Relaxed structures: FeS

In a sheet of FeS, every Fe atom was replaced by Mn or Cu. Each began in the structure of FeS, and the atoms and the in-plane lattice relaxed within its symmetry.

A sheet of MnS, spin-polarized, relaxed in PBEsol (GPAW):
4
Lattice="0 3.487 0 -3.487 0 0 0 0 15.4985" pbc="T T F"
S -1.744 0 6.372
Mn 0 0 7.749
Mn -1.744 1.744 7.749
S 0 1.744 9.127

A sheet of CuS, relaxed in PBEsol (GPAW):
4
Lattice="0 3.792 0 -3.792 0 0 0 0 15.3853" pbc="T T F"
S -1.896 0 6.43
Cu 0 0 7.693
Cu -1.896 1.896 7.693
S 0 1.896 8.955

A sheet of CuS, held on the lattice of FeS, relaxed in PBEsol (GPAW):
4
Lattice="0 3.5542 0 -3.5542 0 0 0 0 15.7062" pbc="T T F"
S -1.777 0 6.403
Cu 0 0 7.853
Cu -1.777 1.777 7.853
S 0 1.777 9.303
